Relaxed structures: Bi2Te3

In Bi2Te3, every Te atom was replaced by S or Se. Each began in the structure of Bi2Te3, and the atoms and the lattice relaxed within its symmetry.

Bi2Te3 (R-3m), unstable to distortion according to a learned potential, relaxed in r2SCAN (VASP):
{"group": "R-3m", "cell": {"a": 4.437, "c": 29.698}, "sites": [["Bi", "6c", 0, 0, 0.2054], ["Te", "3a", 0, 0, 0], ["Te", "6c", 0, 0, 0.4024]]}

Bi2Te3 (R-3m), unstable to distortion according to a learned potential, relaxed in PBEsol (VASP):
{"group": "R-3m", "cell": {"a": 4.381, "c": 29.26}, "sites": [["Bi", "6c", 0, 0, 0.2955], ["Te", "3b", 0, 0, 0.5], ["Te", "6c", 0, 0, 0.0987]]}
